Relaxed structures: Sn2CGe

In Sn2CGe, one Sn atom in 14 (3-fold site) was replaced by Nb or In. All runs used one cell of 28 atoms, in which the atoms and the lattice relaxed.

Nb substituting for Sn (3-fold site) in Sn2CGe (R3m), 1 in 14, relaxed in PBEsol (GPAW):
{"group": "R3", "cell": {"a": 10.191, "c": 19.93}, "sites": [["C", "3a", 0, 0, 0.1606], ["C", "9b", 0.0461, 0.2283, 0.824], ["C", "9b", 0.145, 0.7127, 0.1599], ["Ge", "3a", 0, 0, 0.6843], ["Ge", "9b", 0.0541, 0.2445, 0.3288], ["Ge", "9b", 0.1451, 0.72, 0.6645], ["Nb", "3a", 0, 0, 0.8095], ["Sn", "3a", 0, 0, 0.2704], ["Sn", "9b", 0.0483, 0.2408, 0.4615], ["Sn", "9b", 0.0532, 0.239, 0.9354], ["Sn", "9b", 0.1413, 0.7149, 0.7973], ["Sn", "9b", 0.1513, 0.7072, 0.2702]]}

In substituting for Sn (3-fold site) in Sn2CGe (R3m), 1 in 14, relaxed in PBEsol (GPAW):
{"group": "R3", "cell": {"a": 10.249, "c": 19.961}, "sites": [["C", "3a", 0, 0, 0.1606], ["C", "9b", 0.0489, 0.2438, 0.828], ["C", "9b", 0.1411, 0.7125, 0.1603], ["Ge", "3a", 0, 0, 0.667], ["Ge", "9b", 0.051, 0.2395, 0.3313], ["Ge", "9b", 0.1436, 0.715, 0.6637], ["In", "3a", 0, 0, 0.7994], ["Sn", "3a", 0, 0, 0.2707], ["Sn", "9b", 0.0459, 0.2385, 0.4635], ["Sn", "9b", 0.0491, 0.2413, 0.9373], ["Sn", "9b", 0.1443, 0.7161, 0.7965], ["Sn", "9b", 0.145, 0.7124, 0.2702]]}
